Relaxed structures: GeSiCSn

One point defect at a time was put into GeSiCSn: Sn-on-Si antisite; Si interstitial. The perfect cell has 36 atoms. Its lattice was held, and the atoms relaxed.

A neutral Sn-on-Si antisite in GeSiCSn (P3m1), 36-atom cell, relaxed in PBEsol (GPAW):
{"group": "R3m", "cell": {"a": 11.123, "c": 18.546}, "sites": [["C", "3a", 0, 0, 0.2378], ["C", "3a", 0, 0, 0.5619], ["C", "3a", 0, 0, 0.895], ["C", "18c", 0.0003, 0.3346, 0.895], ["Ge", "9b", 0.0919, 0.546, 0.7367], ["Ge", "9b", 0.1099, 0.5549, 0.0759], ["Ge", "9b", 0.1104, 0.5552, 0.4078], ["Si", "3a", 0, 0, 0.4589], ["Si", "3a", 0, 0, 0.7918], ["Si", "18c", 0.0017, 0.3337, 0.4593], ["Sn", "3a", 0, 0, 0.1205], ["Sn", "9b", 0.1095, 0.5547, 0.5976], ["Sn", "9b", 0.1104, 0.5552, 0.9353], ["Sn", "9b", 0.1111, 0.2222, 0.5995]]}

A neutral Si interstitial in GeSiCSn (P3m1), 36-atom cell, relaxed in PBEsol (GPAW):
{"group": "R3m", "cell": {"a": 11.123, "c": 18.546}, "sites": [["C", "9b", 0.1092, 0.2183, 0.1206], ["C", "9b", 0.1104, 0.2208, 0.7805], ["C", "9b", 0.1109, 0.2217, 0.4472], ["Ge", "9b", 0.2069, 0.4138, 0.9641], ["Ge", "9b", 0.2203, 0.4407, 0.6265], ["Ge", "9b", 0.222, 0.444, 0.2925], ["Si", "3a", 0, 0, 0.2774], ["Si", "9b", 0.0988, 0.1976, 0.02], ["Si", "9b", 0.11, 0.2201, 0.6784], ["Si", "9b", 0.1103, 0.2206, 0.3451], ["Sn", "9b", 0.2209, 0.4418, 0.8232], ["Sn", "9b", 0.221, 0.1105, 0.8172], ["Sn", "9b", 0.2218, 0.1109, 0.4842]]}
